Relaxed structures: Zr2V3Ir

In Zr2V3Ir, a fraction x of the Zr atoms was replaced by Ti. Every composition used one cell of 12 atoms with 4 of these sites, and the atoms and the lattice relaxed.

Zr2V3Ir (R-3m), relaxed in PBEsol (our DFT code):
{"group": "R-3m", "cell": {"a": 5.128, "c": 12.72}, "sites": [["Ir", "3a", 0, 0, 0], ["V", "9d", 0, 0.5, 0.5], ["Zr", "6c", 0, 0, 0.3744]]}

Zr2V3Ir (R-3m), relaxed in AM05 (VASP):
{"group": "R-3m", "cell": {"a": 5.125, "c": 12.719}, "sites": [["Ir", "3a", 0, 0, 0], ["V", "9d", 0, 0.5, 0.5], ["Zr", "6c", 0, 0, 0.3744]]}

Zr2V3Ir (R-3m), relaxed in BEEF-vdW (VASP):
{"group": "R-3m", "cell": {"a": 5.193, "c": 12.865}, "sites": [["Ir", "3a", 0, 0, 0], ["V", "9d", 0, 0.5, 0.5], ["Zr", "6c", 0, 0, 0.3746]]}

Zr2V3Ir (R-3m), relaxed in r2SCAN+SOC (our DFT code):
{"group": "R-3m", "cell": {"a": 5.182, "c": 12.77}, "sites": [["Ir", "3a", 0, 0, 0], ["V", "9d", 0, 0.5, 0.5], ["Zr", "6c", 0, 0, 0.3746]]}

Zr2V3Ir (R-3m), relaxed in HSE06 (our DFT code):
{"group": "R-3m", "cell": {"a": 5.17, "c": 12.683}, "sites": [["Ir", "3a", 0, 0, 0], ["V", "9d", 0, 0.5, 0.5], ["Zr", "6c", 0, 0, 0.3749]]}

Zr2V3Ir (R-3m), relaxed in HSEsol (our DFT code):
{"group": "R-3m", "cell": {"a": 5.129, "c": 12.609}, "sites": [["Ir", "3a", 0, 0, 0], ["V", "9d", 0, 0.5, 0.5], ["Zr", "6c", 0, 0, 0.3748]]}

Zr3TiV6Ir2 (R3m), relaxed in PBEsol (our DFT code):
{"group": "R3m", "cell": {"a": 5.082, "c": 25.294}, "sites": [["Ir", "3a", 0, 0, 0.5], ["Ir", "3a", 0, 0, 0.9998], ["Ti", "3a", 0, 0, 0.1876], ["V", "9b", 0.0016, 0.5008, 0.7509], ["V", "9b", 0.1671, 0.3341, 0.5822], ["Zr", "3a", 0, 0, 0.3117], ["Zr", "3a", 0, 0, 0.6871], ["Zr", "3a", 0, 0, 0.8141]]}

Zr3TiV6Ir2 (R3m), relaxed in BEEF-vdW (VASP):
{"group": "R3m", "cell": {"a": 5.148, "c": 25.573}, "sites": [["Ir", "3a", 0, 0, 0.0002], ["Ir", "3a", 0, 0, 0.5], ["Ti", "3a", 0, 0, 0.8123], ["V", "9b", 0.0007, 0.5004, 0.7511], ["V", "9b", 0.1674, 0.3349, 0.5824], ["Zr", "3a", 0, 0, 0.186], ["Zr", "3a", 0, 0, 0.3128], ["Zr", "3a", 0, 0, 0.6884]]}

Zr3TiV6Ir2 (R3m), relaxed in r2SCAN+SOC (our DFT code):
{"group": "R3m", "cell": {"a": 5.135, "c": 25.374}, "sites": [["Ir", "3a", 0, 0, 0.0001], ["Ir", "3a", 0, 0, 0.5], ["Ti", "3a", 0, 0, 0.8122], ["V", "9b", 0.0006, 0.5003, 0.7511], ["V", "9b", 0.1674, 0.3348, 0.5824], ["Zr", "3a", 0, 0, 0.186], ["Zr", "3a", 0, 0, 0.3128], ["Zr", "3a", 0, 0, 0.6884]]}

ZrTiV3Ir (R3m), relaxed in PBEsol (our DFT code):
{"group": "R3m", "cell": {"a": 5.034, "c": 12.578}, "sites": [["Ir", "3a", 0, 0, 0.9996], ["Ti", "3a", 0, 0, 0.3752], ["V", "9b", 0.1669, 0.3339, 0.8329], ["Zr", "3a", 0, 0, 0.6265]]}

ZrTiV3Ir (R3m), relaxed in AM05 (VASP):
{"group": "R3m", "cell": {"a": 5.032, "c": 12.573}, "sites": [["Ir", "3a", 0, 0, 0.9996], ["Ti", "3a", 0, 0, 0.3752], ["V", "9b", 0.1669, 0.3339, 0.8329], ["Zr", "3a", 0, 0, 0.6265]]}

ZrTiV3Ir (R3m), relaxed in BEEF-vdW (VASP):
{"group": "R3m", "cell": {"a": 5.098, "c": 12.715}, "sites": [["Ir", "3a", 0, 0, 0.0004], ["Ti", "3a", 0, 0, 0.6245], ["V", "9b", 0.0006, 0.5003, 0.5005], ["Zr", "3a", 0, 0, 0.3737]]}

ZrTiV3Ir (R3m), relaxed in r2SCAN+SOC (our DFT code):
{"group": "R3m", "cell": {"a": 5.085, "c": 12.611}, "sites": [["Ir", "3a", 0, 0, 0.0004], ["Ti", "3a", 0, 0, 0.6245], ["V", "9b", 0.0007, 0.5003, 0.5004], ["Zr", "3a", 0, 0, 0.3738]]}

ZrTiV3Ir (R3m), relaxed in HSE06 (our DFT code):
{"group": "R3m", "cell": {"a": 5.073, "c": 12.521}, "sites": [["Ir", "3a", 0, 0, 0.0004], ["Ti", "3a", 0, 0, 0.624], ["V", "9b", 0.0007, 0.5004, 0.5005], ["Zr", "3a", 0, 0, 0.3742]]}

ZrTiV3Ir (R3m), relaxed in HSEsol (our DFT code):
{"group": "R3m", "cell": {"a": 5.031, "c": 12.448}, "sites": [["Ir", "3a", 0, 0, 0.9997], ["Ti", "3a", 0, 0, 0.3758], ["V", "9b", 0.167, 0.334, 0.8329], ["Zr", "3a", 0, 0, 0.6259]]}

ZrTiV3Ir (R3m), relaxed in optB88-vdW (SIESTA):
{"group": "R3m", "cell": {"a": 5.086, "c": 12.718}, "sites": [["Ir", "3a", 0, 0, 0.0004], ["Ti", "3a", 0, 0, 0.6244], ["V", "9b", 0.0007, 0.5003, 0.5005], ["Zr", "3a", 0, 0, 0.3736]]}

ZrTi3V6Ir2 (R3m), relaxed in PBEsol (our DFT code):
{"group": "R3m", "cell": {"a": 4.983, "c": 25.009}, "sites": [["Ir", "3a", 0, 0, 0.0002], ["Ir", "3a", 0, 0, 0.5], ["Ti", "3a", 0, 0, 0.314], ["Ti", "3a", 0, 0, 0.6871], ["Ti", "3a", 0, 0, 0.8111], ["V", "9b", 0.0014, 0.5007, 0.2513], ["V", "9b", 0.1675, 0.335, 0.0823], ["Zr", "3a", 0, 0, 0.1866]]}

ZrTi3V6Ir2 (R3m), relaxed in BEEF-vdW (VASP):
{"group": "R3m", "cell": {"a": 5.048, "c": 25.273}, "sites": [["Ir", "3a", 0, 0, 0.0002], ["Ir", "3a", 0, 0, 0.5], ["Ti", "3a", 0, 0, 0.3139], ["Ti", "3a", 0, 0, 0.6872], ["Ti", "3a", 0, 0, 0.811], ["V", "9b", 0.0013, 0.5007, 0.2513], ["V", "9b", 0.1675, 0.335, 0.0823], ["Zr", "3a", 0, 0, 0.1866]]}

ZrTi3V6Ir2 (R3m), relaxed in r2SCAN+SOC (our DFT code):
{"group": "R3m", "cell": {"a": 5.033, "c": 25.059}, "sites": [["Ir", "3a", 0, 0, 0.0002], ["Ir", "3a", 0, 0, 0.5], ["Ti", "3a", 0, 0, 0.3139], ["Ti", "3a", 0, 0, 0.6873], ["Ti", "3a", 0, 0, 0.8109], ["V", "9b", 0.0012, 0.5006, 0.2513], ["V", "9b", 0.1675, 0.335, 0.0823], ["Zr", "3a", 0, 0, 0.1867]]}

Ti2V3Ir (R-3m), relaxed in r2SCAN (our DFT code):
{"group": "R-3m", "cell": {"a": 4.978, "c": 12.454}, "sites": [["Ir", "3a", 0, 0, 0], ["Ti", "6c", 0, 0, 0.3742], ["V", "9d", 0, 0.5, 0.5]]}

Ti2V3Ir (R-3m), relaxed in PBEsol (our DFT code):
{"group": "R-3m", "cell": {"a": 4.929, "c": 12.434}, "sites": [["Ir", "3a", 0, 0, 0], ["Ti", "6c", 0, 0, 0.3738], ["V", "9d", 0, 0.5, 0.5]]}

Ti2V3Ir (R-3m), relaxed in BEEF-vdW (VASP):
{"group": "R-3m", "cell": {"a": 4.993, "c": 12.561}, "sites": [["Ir", "3a", 0, 0, 0], ["Ti", "6c", 0, 0, 0.374], ["V", "9d", 0, 0.5, 0.5]]}

Ti2V3Ir (R-3m), relaxed in r2SCAN+SOC (our DFT code):
{"group": "R-3m", "cell": {"a": 4.976, "c": 12.455}, "sites": [["Ir", "3a", 0, 0, 0], ["Ti", "6c", 0, 0, 0.3741], ["V", "9d", 0, 0.5, 0.5]]}

Ti2V3Ir (R-3m), relaxed in HSE06 (our DFT code):
{"group": "R-3m", "cell": {"a": 4.964, "c": 12.356}, "sites": [["Ir", "3a", 0, 0, 0], ["Ti", "6c", 0, 0, 0.3747], ["V", "9d", 0, 0.5, 0.5]]}
